Crystal record: Tm4Ni2C5 (Pmm2)

The starting structure is Materials Project mp-1205529.

Method
VASP relaxed the atoms and the lattice in PBE, with PBE PAW potentials (C, Ni_pv, Tm_3), a 520 eV cutoff, Gaussian smearing of 0.1 eV and 8×2×7 k-points along the computed cell's own vectors. The spins are collinear and spin–orbit coupling is left out, so no moment has an orbital part. An atom's moment is the part within a sphere round it, so the atoms' moments needn't add up to the cell's.

Computing times, on virtual CPUs of a shared server
Method | k-points | Work | Runs | Total CPU time
PBE (VASP) | 8×2×7 | 1 cell of 11 atoms, relaxed | 7 | 3.7 h
A total includes any relaxation, mostly from another method's geometry, and further runs for band edges, spin states, other properties or references, whose cells and meshes can differ.

The 4f electrons of Tm are frozen in the core, as in Tm³⁺, so no computed moment includes theirs. By Hund's rules the free ion has 7 μB, from spin and orbit together, and a crystal's field can lower that. The PBE formation energy is against the pure elements, each relaxed by the same method, and has no fitted corrections. In a test on known compounds, such values lay typically 0.05 eV per atom from measured enthalpies, and over 0.18 in one case of ten. It doesn't show whether the crystal is stable against other compounds.

Results
Property | Method and value
Net spin moment of the 11-atom cell, without the 4f electrons of Tm | PBE gives 0.00 μB
Formation energy | PBE gives −0.407 eV/atom
Volume | PBE gives 13.61 Å³ per atom

In PBE the state given has no atom with a moment of 0.1 μB or more, and no gap or one of under 0.1 eV. Its spins started with sizes of 1.5 μB on Ni. The crystal was first relaxed from a start with parallel spins, and two other patterns of signs were then tried at that geometry. Both ended with much the same moments as the first. An order that wasn't tried may lie lower. The relaxation kept the symmetry of the atoms and their starting spins. Any distortions of under 0.02 Å were then averaged out.

Structure
The crystal is orthorhombic (Pmm2). Its 11-atom cell in JSON:
{"lattice_angstrom": [[3.5628, 0.0, 0.0], [0.0, 11.4794, 0.0], [0.0, 0.0, 3.6595]], "species": ["C", "C", "C", "C", "C", "Ni", "Ni", "Tm", "Tm", "Tm", "Tm"], "fractional": [[0.0, 0.2282, 0.9998], [0.0, 0.7718, 0.9998], [0.0, 0.3322, 0.8018], [0.0, 0.6678, 0.8018], [0.5, 0.0, 0.5058], [0.0, 0.3845, 0.3017], [0.0, 0.6155, 0.3017], [0.5, 0.203, 0.4976], [0.5, 0.797, 0.4976], [0.5, 0.5, 0.7899], [0.0, 0.0, 0.001]]}

Spin moments in μB, without the 4f electrons of Tm, in the same order of atoms:
PBE: 0.00 0.00 0.00 0.00 0.00 0.00 0.00 0.00 0.00 0.00 0.00